Monoclinic YSc3In2N6 from first principles

The starting structure is that of ScN (Fm-3m), with 1/6 of the Sc replaced by Y and 1/3 of the Sc replaced by In in one ordered arrangement.

Structure relaxed by PBE in the program VASP. Relaxed separately: the machine-learned potential MACE-MPA-0.

Computing times, on virtual CPUs of a shared server
Method | k-points | One run
PBE (VASP) | 7×4×7 | 3.6 min on 6 CPUs
MACE-MPA-0 | n/a | under 1 s on 1 CPU
One run is the wall time to compute the 12-atom cell from scratch, at fixed geometry with those k-points, plus any analysis of its bands, orbitals and charges, which differs between methods.

Property | Method and value
Band gap (eV) | PBE gives 0.98
Formation energy (eV/atom) | PBE gives −1.099, MACE-MPA-0 gives −1.154
Volume per atom (Å³) | PBE gives 12.60, MACE-MPA-0 gives 12.48
Bulk modulus (GPa) | MACE-MPA-0 gives 166

In PBE the valence edge is mainly N p; the conduction edge is mainly Sc d.

At 0 K, MACE-MPA-0 finds no imaginary vibration in a supercell of 24 atoms.

data_YSc3In2N6
_symmetry_space_group_name_H-M 'Cm'
_symmetry_Int_Tables_number 8
_cell_length_a 14.397
_cell_length_b 3.303
_cell_length_c 6.516
_cell_angle_alpha 90
_cell_angle_beta 102.5
_cell_angle_gamma 90
loop_
_atom_site_label
_atom_site_fract_x
_atom_site_fract_y
_atom_site_fract_z
N1 0.8292 0 0.9055
N2 0.1593 0 0.58
N3 0.5054 0 0.7467
N4 0.505 0 0.2674
N5 0.8327 0 0.4161
N6 0.1676 0 0.0846
Sc1 0.6643 0 0.8293
Sc2 0.6633 0 0.3344
Sc3 0.0029 0 0.5081
Y1 0.3347 0 0.1648
In1 0.004 0 0.0026
In2 0.3315 0 0.6606

Y has 6 N at 2.33 to 2.40 Å; Sc has 6 N at 2.20 to 2.39 Å; In has 6 N at 2.30 to 2.46 Å.